BaZnGa (P-6m2)

BaZnGa was built from BaPdGa (Pm) by replacing Pd by Zn.

How was it computed?
The geometry is from r2SCAN (our DFT code, 500 eV cutoff) under symmetry constraints. Values from the hybrid HSE06 (our DFT code) follow a separate relaxation.

Computing times, on virtual CPUs of a shared AMD EPYC server
Method | k-points | One run
r2SCAN (our DFT code) | 9×8×9 | 40 s on 1 CPU
rSCAN (GPAW) | 9×8×9 | not given
HSE06 (our DFT code) | 7×7×7 | 52 s on 2 CPUs
HISS (our DFT code) | 7×7×7 | 58 s on 2 CPUs
One run is the wall time to compute the 3-atom cell from scratch, at fixed geometry with those k-points, plus any analysis of its bands, orbitals and charges, which differs between methods.

The plasma energy is the unscreened one, from the bands' slopes on the Fermi surface, which was sampled on a fine grid of its own, and not on the k-mesh. It is not the plasmon's energy, which is shifted by transitions between bands. Among metals that have been measured, Drude fits to optical data mostly come within 10% of such values for simple and noble metals. They are up to about 40% lower for transition metals and their compounds, and lower still for strongly correlated ones. The mean over directions is a root mean square, and can be far from the value in any one direction: here the values in the basal plane and along c differ by a factor of up to 3.4. The resistivity is only the part that phonons cause in a perfect, ordered crystal, by the Boltzmann equation with harmonic phonons and no thermal expansion. ABINIT's is scaled to our DFT code's PBEsol plasma energy. In tests, half of 74 compounds measured 1.1 to 2 times r2SCAN's value, or 1.2 to 2.1 times PBEsol's, in part from their defects. A quarter measured more, carbides often several times as much, and a few about a third less than was computed. With a mean free path under about 3 nm a real metal's resistivity begins to saturate. That is left out, and may be why PBEsol puts titanium's and vanadium's about 25% high. Vanadium's is 60% high in r2SCAN, which makes its coupling too strong. The mean over directions is the inverse of the mean conductivity, and is near a polycrystal's value. HSE06 tends to make a metal's bands too wide and its moments too large, so a GGA is often nearer to measurement.

Where are the atoms?
The crystal is hexagonal (P-6m2). Its primitive cell in JSON:
{"lattice_angstrom": [[4.3835, 0.0, -0.0883], [0.0, 5.1574, 0.0], [-2.1153, 0.0, 3.8404]], "species": ["Ga", "Zn", "Ba"], "fractional": [[0.3331, 0.5, 0.6585], [0.6664, 0.5, 0.3251], [0.9998, 0.0, 0.9918]]}

What is known of its stability?
At 0 K, r2SCAN finds no imaginary vibration in a supercell of 144 atoms.

What does the calculation predict?
Property | r2SCAN | HSE06
Formation energy (eV/atom) | −0.365 | −0.305
Volume per atom (Å³) | 28.62 | 29.78
Resistivity from phonons at 300 K (mean over directions), in μΩ cm | 47.9 | n/a
Drude plasma energy (mean over directions), in eV | 4.34 | n/a

It has no band gap in r2SCAN, and the states at the Fermi level are mainly Ga p. It has none in HSE06 or HISS either. In ABINIT, PBEsol gives a resistivity from phonons at 300 K (mean over directions) of 51.6 μΩ cm (while in our DFT code it gives 56.7 μΩ cm).

What has been measured?
A sample of this composition has been made, with a cell that fits I4/mmm (Jo et al., 2017).